Relaxed structures: LaIrAl2

Films of LaIrAl2 were cut with (001) or (110) faces. Each has the bulk's composition, and bare surfaces. Indices refer to the conventional cell of the ordered crystal (Cmcm). The in-plane lattice was held at the bulk's, and all atoms relaxed.

LaIrAl2 (Cmcm), relaxed in PBEsol (VASP):
{"group": "Cmcm", "cell": {"a": 4.225, "b": 10.441, "c": 7.304}, "sites": [["Al", "8f", 0, 0.335, 0.5569], ["Ir", "4c", 0, 0.2142, 0.25], ["La", "4c", 0, 0.0593, 0.75]]}

The (001) surface of LaIrAl2 (Cmcm), 14.6 Å film, relaxed in r2SCAN (VASP):
16
Lattice="5.809 0.062 0 -1.5853 3.9266 0 0 0 26.7632" pbc="T T F"
Al 0.994 2.684 6.664
Ir 2.174 0.878 7.837
La 3.701 3.778 7.915
Al 0.947 2.666 9.35
Al 3.272 1.321 10.132
Ir 2.081 3.123 11.545
La 0.542 0.219 11.575
Al 3.272 1.321 12.958
Al 0.952 2.668 13.805
Ir 2.143 0.865 15.219
La 3.681 3.77 15.188
Al 0.951 2.667 16.631
Al 3.277 1.323 17.413
La 0.522 0.211 18.848
Ir 2.05 3.111 18.926
Al 3.23 1.304 20.1

The (001) surface of LaIrAl2 (Cmcm), 14.6 Å film, relaxed in PBEsol (VASP):
16
Lattice="5.6318 -0.0041 0 -1.5815 3.9172 0 0 0 26.7632" pbc="T T F"
Al 0.838 2.616 6.644
Ir 2.099 0.847 7.84
La 3.501 3.691 7.908
Al 0.809 2.604 9.359
Al 3.23 1.304 10.127
Ir 1.988 3.08 11.542
La 0.561 0.227 11.58
Al 3.233 1.305 12.971
Al 0.817 2.608 13.792
Ir 2.062 0.833 15.221
La 3.489 3.687 15.183
Al 0.821 2.609 16.636
Al 3.241 1.309 17.404
La 0.549 0.222 18.855
Ir 1.951 3.066 18.923
Al 3.212 1.297 20.119

The (110) surface of LaIrAl2 (Cmcm), 7.8 Å film, relaxed in r2SCAN (VASP):
16
Lattice="7.3016 0 0 0 5.8091 0 0 0 19.5377" pbc="T T F"
Al 4.072 4.665 6.717
Al 6.881 4.665 6.717
Ir 1.825 3.684 7.15
La 5.476 1.923 7.365
La 1.825 0.939 7.962
Ir 5.476 5.26 8.767
Al 0.401 3.898 9.202
Al 3.25 3.898 9.202
Al 4.052 0.987 10.336
Al 6.901 0.987 10.336
Ir 1.825 5.434 10.77
La 5.476 3.946 11.576
La 1.825 2.962 12.172
Ir 5.476 1.201 12.388
Al 0.421 0.22 12.821
Al 3.23 0.22 12.821

The (110) surface of LaIrAl2 (Cmcm), 7.8 Å film, relaxed in PBEsol (VASP):
16
Lattice="7.3042 0 0 0 5.6318 0 0 0 19.5377" pbc="T T F"
Al 4.08 4.528 6.698
Al 6.877 4.528 6.698
Ir 1.826 3.573 7.168
La 5.478 1.833 7.385
La 1.826 0.865 7.92
Ir 5.478 5.063 8.804
Al 0.383 3.732 9.224
Al 3.269 3.732 9.224
Al 4.035 1.004 10.314
Al 6.921 1.004 10.314
Ir 1.826 5.305 10.734
La 5.478 3.871 11.618
La 1.826 2.903 12.152
Ir 5.478 1.163 12.37
Al 0.427 0.208 12.84
Al 3.225 0.208 12.84
